Relaxed structures: In2Ga2P3Sb

One point defect at a time was put into In2Ga2P3Sb: P vacancy (next to 2 Ga and 2 In); P vacancy (next to 3 Ga and 1 In); In-on-P antisite (next to 1 Ga and 3 In). The perfect cell has 32 atoms. Its lattice was held, and the atoms relaxed.

In2Ga2P3Sb (P1), relaxed in r2SCAN+D3(BJ):
32
Lattice="-6.8433 6.1341 0.0062 -5.5924 -2.0444 -7.0189 -1.2509 -8.1791 7.0258" pbc="T T T"
Ga -9.239 2.047 -5.339
P -6.944 -2.044 -4.794
Ga -6.445 -4.088 -3.568
Ga -6.445 0.001 -3.568
Sb -10.703 -2.047 -3.204
Sb -3.859 -0.002 -3.211
Sb -10.703 2.042 -3.205
In -9.88 -4.091 -1.61
In -3.036 -2.047 -1.617
In -9.88 -0.002 -1.61
P -7.361 -4.089 -1.367
P -7.361 0 -1.367
P -7.361 4.09 -1.367
In -6.754 -6.133 0.046
In -6.754 -2.044 0.046
In -6.754 2.046 0.046
In -13.598 -4.089 0.052
P -4.245 -6.133 0.579
P -11.088 -4.089 0.585
P -4.245 -2.044 0.579
P -4.245 2.045 0.579
Ga -3.647 -4.088 1.68
Ga -10.49 -2.043 1.686
Ga -3.647 0.001 1.68
P -8.195 -6.134 2.232
P -8.195 -2.044 2.232
P -8.195 2.045 2.231
Ga -7.695 -4.089 3.458
Ga -7.695 0.001 3.457
Sb -5.11 -4.092 3.815
In -4.287 -6.136 5.409
P -1.769 -6.134 5.652

A neutral P vacancy (next to 2 Ga and 2 In) in In2Ga2P3Sb (P1), 32-atom cell, relaxed in r2SCAN:
31
Lattice="-6.8773 6.1629 0.0052 -5.6213 -2.054 -7.0541 -1.2563 -8.2178 7.0603" pbc="T T T"
In -12.393 4.077 -6.974
Ga -9.343 1.971 -5.308
P -6.961 -2.063 -4.773
Ga -6.395 -4.127 -3.57
Ga -6.511 -0.028 -3.503
Sb -10.7 -1.752 -3.009
Sb -10.691 1.801 -3.034
In -9.984 -4.128 -1.741
In -3.024 -2.028 -1.748
P -7.413 -4.058 -1.381
P -7.364 4.105 -1.391
P -7.562 0.001 -1.309
In -10.186 -0.002 -0.564
In -7.251 -6.172 -0.027
In -6.757 2.029 0.031
In -6.747 -1.996 0.068
P -4.215 -1.898 0.51
P -4.224 2.043 0.515
P -11.116 -4.236 0.55
Ga -3.554 -4.062 1.318
Ga -10.451 -2.066 1.351
Ga -3.66 0.078 1.764
P -8.202 2.079 2.219
P -8.278 -6.176 2.32
P -8.194 -2.052 2.251
Ga -7.648 0.03 3.447
Ga -7.654 -4.082 3.478
Sb -5.097 -8.228 3.583
Sb -5.014 -4.154 3.569
In -4.326 -6.209 5.317
P -1.773 -6.221 5.65

A neutral P vacancy (next to 2 Ga and 2 In) in In2Ga2P3Sb (P1), 32-atom cell, relaxed in PBEsol:
31
Lattice="-6.8543 6.1329 0.007 -5.6018 -2.0453 -7.0287 -1.253 -8.1768 7.0339" pbc="T T T"
In -12.347 4.058 -6.947
Ga -9.304 1.957 -5.299
P -6.927 -2.054 -4.758
Ga -6.367 -4.112 -3.562
Ga -6.5 -0.025 -3.484
Sb -10.649 -1.699 -3.003
Sb -10.644 1.741 -3.018
In -9.95 -4.094 -1.732
In -3.018 -2.039 -1.743
P -7.389 -4.031 -1.381
P -7.345 4.084 -1.379
P -7.579 0.005 -1.307
In -10.185 -0.003 -0.514
In -7.174 -6.134 -0.022
In -6.742 2.014 0.032
In -6.737 -1.978 0.063
P -4.215 -1.888 0.504
P -4.214 2.029 0.504
P -11.079 -4.215 0.551
Ga -3.56 -4.042 1.308
Ga -10.418 -2.053 1.348
Ga -3.64 0.075 1.748
P -8.166 -2.042 2.245
P -8.184 2.068 2.206
P -8.241 -6.146 2.306
Ga -7.613 0.032 3.428
Ga -7.633 -4.066 3.47
Sb -5.085 -8.192 3.571
Sb -4.998 -4.131 3.559
In -4.29 -6.178 5.303
P -1.75 -6.188 5.628

A neutral P vacancy (next to 2 Ga and 2 In) in In2Ga2P3Sb (P1), 32-atom cell, relaxed in HSE06:
31
Lattice="-6.8806 6.165 0.0008 -5.626 -2.052 -7.06 -1.2529 -8.2212 7.066" pbc="T T T"
In -12.403 4.083 -6.984
Ga -9.358 1.97 -5.3
P -6.958 -2.063 -4.782
Ga -6.401 -4.13 -3.568
Ga -6.506 -0.029 -3.51
Sb -10.698 -1.76 -3.034
Sb -10.705 1.803 -3.013
In -9.996 -4.121 -1.751
In -3.026 -2.022 -1.742
P -7.429 -4.052 -1.378
P -7.371 4.11 -1.39
P -7.548 0.003 -1.306
In -10.16 0.005 -0.583
In -7.31 -6.169 -0.037
In -6.76 2.036 0.031
In -6.745 -1.997 0.07
P -11.126 -4.243 0.538
P -4.218 -1.91 0.51
P -4.229 2.046 0.509
Ga -3.549 -4.073 1.316
Ga -10.446 -2.067 1.336
Ga -3.659 0.073 1.754
P -8.188 -2.049 2.246
P -8.197 2.084 2.217
P -8.281 -6.176 2.323
Ga -7.647 0.035 3.443
Ga -7.653 -4.08 3.481
Sb -5.087 -8.228 3.584
Sb -5.01 -4.155 3.575
In -4.326 -6.21 5.32
P -1.774 -6.222 5.658

A neutral P vacancy (next to 3 Ga and 1 In) in In2Ga2P3Sb (P1), 32-atom cell, relaxed in r2SCAN:
31
Lattice="-6.8773 6.1629 0.0052 -5.6213 -2.054 -7.0541 -1.2563 -8.2178 7.0603" pbc="T T T"
Ga -9.26 1.904 -5.437
P -6.991 -2.056 -4.861
Ga -6.466 -4.034 -3.598
Ga -6.345 -0.06 -3.648
Sb -10.729 2.134 -3.256
Sb -10.729 -1.994 -3.192
In -9.952 -4.216 -1.668
In -3.164 -1.909 -1.565
In -9.915 0.119 -1.528
P -7.431 -4.089 -1.42
P -7.361 0.001 -1.446
P -7.492 4.098 -1.261
In -6.711 -6.066 0.09
In -13.571 -4.103 0.071
In -6.843 2.016 0.052
In -7.219 -2.017 0.178
P -4.308 1.98 0.494
P -10.999 -4.217 0.606
P -4.516 -2.002 0.565
P -4.216 -6.153 0.671
Ga -3.827 -4.049 1.624
Ga -3.709 -0.026 1.634
Ga -9.462 -2.774 1.901
P -8.227 -6.294 2.235
P -1.469 -3.979 2.217
Sb -4.847 -8.222 3.484
Ga -8.086 -4.224 3.497
Sb -5.406 -4.077 3.731
Ga -7.634 0.585 3.777
In -4.386 -6.182 5.304
P -1.835 -6.107 5.751

A neutral P vacancy (next to 3 Ga and 1 In) in In2Ga2P3Sb (P1), 32-atom cell, relaxed in PBEsol:
31
Lattice="-6.8543 6.1329 0.007 -5.6018 -2.0453 -7.0287 -1.253 -8.1768 7.0339" pbc="T T T"
Ga -9.224 1.902 -5.423
P -6.965 -2.048 -4.843
Ga -6.438 -4.021 -3.584
Ga -6.332 -0.052 -3.635
Sb -10.681 -1.991 -3.173
Sb -10.684 2.129 -3.237
In -9.91 -4.215 -1.651
In -3.156 -1.875 -1.56
In -9.883 0.117 -1.503
P -7.393 -4.082 -1.403
P -7.336 0.002 -1.439
P -7.472 4.086 -1.254
In -6.672 -6.053 0.101
In -13.529 -4.078 0.074
In -6.825 2.01 0.056
In -7.178 -2.009 0.167
P -4.301 1.97 0.493
P -10.97 -4.173 0.614
P -4.508 -2.01 0.564
P -4.18 -6.194 0.709
Ga -3.81 -4.056 1.619
Ga -3.695 -0.035 1.626
Ga -9.422 -2.696 1.851
P -8.194 -6.244 2.227
P -1.463 -3.963 2.205
Sb -4.838 -8.181 3.43
Ga -8.086 -4.162 3.472
Sb -5.406 -4.055 3.709
Ga -7.608 0.568 3.767
In -4.388 -6.162 5.278
P -1.846 -6.078 5.739

A neutral P vacancy (next to 3 Ga and 1 In) in In2Ga2P3Sb (P1), 32-atom cell, relaxed in HSE06:
31
Lattice="-6.8806 6.165 0.0008 -5.626 -2.052 -7.06 -1.2529 -8.2212 7.066" pbc="T T T"
Ga -9.263 1.912 -5.447
P -6.99 -2.048 -4.869
Ga -6.471 -4.031 -3.604
Ga -6.348 -0.053 -3.648
Sb -10.734 2.127 -3.265
Sb -10.724 -1.998 -3.191
In -9.954 -4.223 -1.67
In -3.166 -1.92 -1.56
In -9.926 0.122 -1.524
P -7.437 -4.098 -1.422
P -7.375 0.014 -1.445
P -7.501 4.103 -1.257
In -6.843 2.023 0.048
In -6.706 -6.065 0.093
In -13.581 -4.098 0.065
In -7.213 -2.017 0.148
P -4.314 1.981 0.487
P -11.014 -4.215 0.594
P -4.52 -2.003 0.566
P -4.218 -6.167 0.677
Ga -3.829 -4.053 1.622
Ga -3.709 -0.022 1.632
Ga -9.469 -2.765 1.876
P -8.222 -6.29 2.229
P -1.462 -3.978 2.214
Sb -4.846 -8.238 3.494
Ga -8.093 -4.22 3.5
Sb -5.404 -4.089 3.735
Ga -7.627 0.599 3.785
In -4.38 -6.19 5.312
P -1.833 -6.106 5.765

A neutral In-on-P antisite (next to 1 Ga and 3 In) in In2Ga2P3Sb (P1), 32-atom cell, relaxed in r2SCAN:
32
Lattice="-6.8773 6.1629 0.0052 -5.6213 -2.054 -7.0541 -1.2563 -8.2178 7.0603" pbc="T T T"
In -5.483 -2.058 -6.818
Ga -9.259 2.039 -5.34
P -7.02 -2.096 -4.745
Ga -6.466 -4.147 -3.556
Ga -6.525 -0.022 -3.579
Sb -3.934 -0.012 -3.266
Sb -10.776 -2.076 -3.242
Sb -10.741 2.071 -3.197
In -9.927 -4.133 -1.608
In -3.018 -2.014 -1.615
In -9.95 -0.02 -1.614
P -7.404 -4.211 -1.374
P -7.417 -0.001 -1.382
P -7.381 4.221 -1.376
In -6.786 -2.105 -0.049
In -6.811 2.105 -0.026
In -6.717 -6.179 0.233
P -4.195 -6.117 0.628
P -11.089 -4.131 0.626
P -4.283 -2.052 0.562
P -4.337 2.05 0.642
Ga -3.627 -4.067 1.699
Ga -10.52 -2.042 1.69
Ga -3.673 -0.02 1.684
P -8.207 -2.08 2.113
P -8.197 2.117 2.151
P -8.239 -6.143 2.334
Ga -7.727 0.006 3.214
Ga -7.746 -4.045 3.467
Sb -5.156 -4.117 3.821
In -4.446 -6.204 5.474
In -1.764 -6.153 5.571

A neutral In-on-P antisite (next to 1 Ga and 3 In) in In2Ga2P3Sb (P1), 32-atom cell, relaxed in PBEsol:
32
Lattice="-6.8543 6.1329 0.007 -5.6018 -2.0453 -7.0287 -1.253 -8.1768 7.0339" pbc="T T T"
In -5.477 -2.056 -6.802
Ga -9.219 2.03 -5.319
P -6.994 -2.091 -4.726
Ga -6.505 -0.025 -3.57
Ga -6.449 -4.126 -3.539
Sb -3.917 -0.01 -3.251
Sb -10.763 -2.065 -3.229
Sb -10.706 2.065 -3.186
In -9.898 -4.109 -1.593
In -2.999 -2.006 -1.598
In -9.922 -0.02 -1.599
P -7.386 -4.182 -1.365
P -7.397 -0.002 -1.378
P -7.35 4.19 -1.366
In -6.764 -2.091 -0.055
In -6.78 2.089 -0.033
In -6.705 -6.135 0.222
P -4.192 -6.083 0.63
P -11.066 -4.115 0.628
P -4.276 -2.04 0.561
P -4.318 2.038 0.649
Ga -3.61 -4.043 1.691
Ga -10.489 -2.034 1.678
Ga -3.66 -0.024 1.683
P -8.179 -2.074 2.096
P -8.161 2.114 2.136
P -8.2 -6.112 2.324
Ga -7.727 0.006 3.183
Ga -7.722 -4.026 3.455
Sb -5.134 -4.102 3.809
In -4.407 -6.177 5.468
In -1.72 -6.121 5.558

A neutral In-on-P antisite (next to 1 Ga and 3 In) in In2Ga2P3Sb (P1), 32-atom cell, relaxed in r2SCAN+D3(BJ):
32
Lattice="-6.8433 6.1341 0.0062 -5.5924 -2.0444 -7.0189 -1.2509 -8.1791 7.0258" pbc="T T T"
In -5.456 -2.043 -6.78
Ga -9.213 2.029 -5.313
P -6.987 -2.087 -4.718
Ga -6.495 -0.022 -3.562
Ga -6.435 -4.128 -3.538
Sb -10.728 -2.068 -3.224
Sb -3.916 -0.012 -3.25
Sb -10.688 2.063 -3.18
In -9.877 -4.115 -1.597
In -2.999 -2.004 -1.604
In -9.902 -0.021 -1.604
P -7.366 -4.196 -1.365
P -7.379 -0.001 -1.374
P -7.339 4.206 -1.368
In -6.752 -2.097 -0.051
In -6.775 2.097 -0.029
In -6.686 -6.152 0.237
P -4.175 -6.088 0.628
P -11.035 -4.112 0.627
P -4.263 -2.042 0.561
P -4.315 2.04 0.642
Ga -3.609 -4.046 1.692
Ga -10.47 -2.032 1.682
Ga -3.657 -0.02 1.677
P -8.167 -2.071 2.1
P -8.155 2.11 2.138
P -8.199 -6.113 2.327
Ga -7.692 0.006 3.189
Ga -7.71 -4.023 3.449
Sb -5.132 -4.1 3.802
In -4.418 -6.175 5.45
In -1.746 -6.123 5.541

A neutral In-on-P antisite (next to 1 Ga and 3 In) in In2Ga2P3Sb (P1), 32-atom cell, relaxed in HSE06:
32
Lattice="-6.8806 6.165 0.0008 -5.626 -2.052 -7.06 -1.2529 -8.2212 7.066" pbc="T T T"
In -5.429 -1.986 -6.746
Ga -9.287 2.031 -5.353
P -7.022 -2.092 -4.749
Ga -6.461 -4.169 -3.561
Ga -6.532 -0.025 -3.563
Sb -3.943 -0.006 -3.277
Sb -10.702 -2.088 -3.247
Sb -10.736 2.083 -3.193
In -9.924 -4.164 -1.632
In -3.028 -1.991 -1.628
In -9.941 -0.017 -1.643
P -7.4 -4.315 -1.36
P -7.417 0.002 -1.362
P -7.392 4.335 -1.381
In -6.788 -2.146 -0.063
In -6.856 2.161 -0.043
In -6.696 -6.25 0.314
P -4.286 -2.064 0.545
P -4.184 -6.138 0.606
P -11.052 -4.115 0.617
P -4.406 2.057 0.646
Ga -3.639 -4.077 1.702
Ga -10.495 -2.029 1.701
Ga -3.675 -0.021 1.661
P -8.181 -2.063 2.102
P -8.202 2.112 2.136
P -8.263 -6.151 2.352
Ga -7.632 0.015 3.214
Ga -7.744 -4.011 3.461
Sb -5.173 -4.135 3.816
In -4.532 -6.201 5.501
In -1.881 -6.161 5.472
